Relaxed structures: ZnMoO4

Films of ZnMoO4 with (110) faces were cut to different thicknesses. Each has the bulk's composition, and bare surfaces. The in-plane lattice was held at the bulk's, and all atoms relaxed.

ZnMoO4 (P2/c), relaxed in HSE06:
{"group": "P2/c", "cell": {"a": 4.7, "b": 5.781, "c": 4.854, "beta": 90.53}, "sites": [["Mo", "2f", 0.5, 0.3113, 0.25], ["O", "4g", 0.2478, 0.1277, 0.0946], ["O", "4g", 0.2853, 0.3958, 0.5569], ["Zn", "2e", 0, 0.1955, 0.75]]}

The (110) surface of ZnMoO4 (P2/c), 3.6 Å film, relaxed in HSE06:
12
Lattice="4.8524 -0.0115 0 -0.0312 7.4554 0 0 0 15.8037" pbc="T T F"
O 3.576 1.879 6.182
O 3.647 4.82 6.163
Zn 4.05 6.557 6.773
Mo 3.182 3.307 7.018
O 0.971 7.098 7.128
O 1.439 3.353 7.29
O 3.362 7.067 8.514
O 3.83 3.322 8.675
Mo 1.618 7.113 8.786
Zn 0.751 3.863 9.031
O 1.256 1.085 9.621
O 1.153 5.6 9.64

The (110) surface of ZnMoO4 (P2/c), 3.6 Å film, relaxed in PBEsol:
12
Lattice="4.8627 0 0 -0.0138 7.3823 0 0 0 15.8037" pbc="T T F"
O 3.624 1.795 6.233
O 3.681 4.773 6.184
Zn 4.066 6.504 6.795
Mo 3.213 3.252 7.053
O 0.982 7.041 7.079
O 1.447 3.281 7.291
O 3.388 7.047 8.512
O 3.853 3.287 8.725
Mo 1.623 7.077 8.75
Zn 0.769 3.825 9.008
O 1.225 1.151 9.571
O 1.154 5.556 9.62

The (110) surface of ZnMoO4 (P2/c), 3.6 Å film, relaxed in r2SCAN:
12
Lattice="4.8697 0.0008 0 -0.0125 7.4057 0 0 0 15.8037" pbc="T T F"
O 3.642 1.803 6.25
O 3.696 4.799 6.206
Zn 4.058 6.572 6.767
Mo 3.227 3.268 7.057
O 0.986 7.056 7.073
O 1.464 3.303 7.295
O 3.38 7.059 8.508
O 3.857 3.307 8.731
Mo 1.617 7.094 8.747
Zn 0.785 3.791 9.037
O 1.215 1.154 9.554
O 1.148 5.563 9.598

The (110) surface of ZnMoO4 (P2/c), 7.2 Å film, relaxed in HSE06:
24
Lattice="4.8524 -0.0115 0 -0.0312 7.4554 0 0 0 19.4189" pbc="T T F"
O 3.461 1.917 5.783
O 4.139 4.727 6.105
Mo 3.478 3.225 6.845
Zn 3.997 6.275 7.11
O 1.846 3.646 7.303
O 0.486 0.184 7.451
O 4.313 2.796 8.396
O 2.691 6.526 8.542
Mo 1.235 0.111 9.019
Zn 1.083 3.776 9.124
O 0.168 5.597 9.208
O 2.003 1.641 9.252
O 4.643 0.343 10.211
O 2.808 4.299 10.167
Zn 3.728 2.164 10.295
Mo 3.576 5.829 10.4
O 2.089 6.869 10.877
O 0.498 3.143 11.023
O 4.325 5.755 11.968
O 2.965 2.294 12.116
Zn 0.782 7.121 12.309
Mo 1.333 2.715 12.574
O 0.672 1.212 13.314
O 1.35 4.023 13.636

The (110) surface of ZnMoO4 (P2/c), 7.2 Å film, relaxed in PBEsol:
24
Lattice="4.8627 0 0 -0.0138 7.3823 0 0 0 19.4189" pbc="T T F"
O 3.444 1.863 5.793
O 4.178 4.675 6.082
Mo 3.487 3.188 6.856
Zn 4.081 6.159 7.165
O 1.846 3.645 7.318
O 0.479 0.188 7.433
O 4.343 2.751 8.409
O 2.733 6.472 8.543
Mo 1.239 0.115 9.017
Zn 1.106 3.721 9.13
O 0.191 5.53 9.187
O 2.009 1.67 9.257
O 4.644 0.363 10.232
O 2.826 4.223 10.162
Zn 3.729 2.172 10.289
Mo 3.596 5.777 10.402
O 2.088 6.803 10.875
O 0.492 3.141 11.01
O 4.356 5.705 11.986
O 2.99 2.248 12.101
Zn 0.74 7.116 12.254
Mo 1.348 2.705 12.563
O 0.657 1.218 13.337
O 1.391 4.03 13.626

The (110) surface of ZnMoO4 (P2/c), 7.2 Å film, relaxed in r2SCAN:
24
Lattice="4.8697 0.0008 0 -0.0125 7.4057 0 0 0 19.4189" pbc="T T F"
O 3.448 1.861 5.807
O 4.182 4.689 6.093
Mo 3.493 3.196 6.856
Zn 4.056 6.206 7.138
O 1.857 3.662 7.32
O 0.475 0.187 7.431
O 4.351 2.769 8.409
O 2.725 6.487 8.535
Mo 1.239 0.122 9.009
Zn 1.106 3.738 9.131
O 2.018 1.668 9.246
O 0.182 5.545 9.193
O 4.661 0.367 10.226
O 2.825 4.244 10.173
Zn 3.737 2.174 10.288
Mo 3.605 5.79 10.41
O 2.106 6.831 10.884
O 0.493 3.144 11.009
O 4.369 5.725 11.988
O 2.986 2.25 12.099
Zn 0.774 7.112 12.281
Mo 1.35 2.716 12.562
O 0.661 1.223 13.326
O 1.395 4.051 13.611

The (110) surface of ZnMoO4 (P2/c), 10.8 Å film, relaxed in HSE06:
36
Lattice="4.8524 -0.0115 0 -0.0312 7.4554 0 0 0 23.0341" pbc="T T F"
O 3.572 1.928 5.764
O 4.156 4.746 6.126
Mo 3.517 3.225 6.836
Zn 3.966 6.305 7.117
O 1.852 3.583 7.234
O 0.49 0.199 7.432
O 4.311 2.815 8.422
O 2.641 6.525 8.521
Mo 1.185 0.124 9.025
Zn 1.095 3.822 9.037
O 0.146 5.601 9.182
O 1.941 1.666 9.292
O 4.534 0.336 10.106
O 2.795 4.305 10.136
Zn 3.647 2.143 10.315
Mo 3.551 5.863 10.389
O 2.058 6.848 10.867
O 0.428 3.165 11.095
O 4.362 5.75 11.939
O 2.733 2.068 12.167
Mo 1.239 3.052 12.646
Zn 1.143 6.772 12.719
O 0.288 1.124 12.929
O 1.996 4.611 12.898
O 2.849 7.25 13.742
O 4.645 3.314 13.852
Mo 3.636 1.336 14.009
Zn 3.695 5.093 13.998
O 2.15 2.39 14.513
O 0.48 6.101 14.612
O 4.332 1.261 15.602
O 2.938 5.332 15.8
Zn 0.824 2.611 15.917
Mo 1.273 5.691 16.198
O 0.634 4.169 16.908
O 1.218 6.987 17.27

The (110) surface of ZnMoO4 (P2/c), 10.8 Å film, relaxed in PBEsol:
36
Lattice="4.8627 0 0 -0.0138 7.3823 0 0 0 23.0341" pbc="T T F"
O 3.556 1.88 5.782
O 4.178 4.71 6.109
Mo 3.519 3.197 6.856
Zn 4.023 6.216 7.163
O 1.842 3.574 7.261
O 0.48 0.2 7.425
O 4.332 2.778 8.442
O 2.675 6.466 8.532
Mo 1.182 0.126 9.037
Zn 1.114 3.757 9.068
O 0.172 5.534 9.183
O 1.944 1.691 9.308
O 4.521 0.353 10.125
O 2.812 4.236 10.143
Zn 3.649 2.158 10.311
Mo 3.574 5.82 10.399
O 2.055 6.791 10.878
O 0.427 3.142 11.065
O 4.394 5.697 11.969
O 2.766 2.048 12.156
Mo 1.247 3.019 12.635
Zn 1.173 6.681 12.723
O 0.314 1.104 12.91
O 2.009 4.603 12.891
O 2.877 7.148 13.726
O 4.649 3.305 13.851
Mo 3.654 1.33 13.997
Zn 3.707 5.082 13.966
O 2.146 2.373 14.502
O 0.489 6.062 14.592
O 4.356 1.257 15.609
O 2.979 5.265 15.773
Zn 0.798 2.623 15.871
Mo 1.302 5.642 16.178
O 0.643 4.129 16.925
O 1.265 6.959 17.252

The (110) surface of ZnMoO4 (P2/c), 10.8 Å film, relaxed in r2SCAN:
36
Lattice="4.8697 0.0008 0 -0.0125 7.4057 0 0 0 23.0341" pbc="T T F"
O 3.55 1.874 5.796
O 4.18 4.717 6.118
Mo 3.52 3.2 6.854
Zn 4.006 6.256 7.132
O 1.849 3.592 7.261
O 0.476 0.198 7.417
O 4.335 2.788 8.44
O 2.671 6.484 8.519
Mo 1.183 0.133 9.022
Zn 1.108 3.769 9.066
O 0.164 5.547 9.181
O 1.951 1.69 9.294
O 4.539 0.358 10.116
O 2.812 4.253 10.147
Zn 3.651 2.155 10.318
Mo 3.581 5.827 10.398
O 2.073 6.815 10.878
O 0.425 3.153 11.071
O 4.405 5.715 11.963
O 2.757 2.053 12.156
Mo 1.249 3.041 12.636
Zn 1.179 6.713 12.716
O 0.303 1.104 12.918
O 2.018 4.615 12.887
O 2.879 7.178 13.74
O 4.666 3.321 13.853
Mo 3.659 1.329 14.012
Zn 3.722 5.099 13.968
O 2.159 2.384 14.515
O 0.495 6.08 14.594
O 4.366 1.264 15.617
O 2.981 5.276 15.773
Zn 0.824 2.612 15.902
Mo 1.31 5.668 16.18
O 0.65 4.151 16.916
O 1.279 6.994 17.238
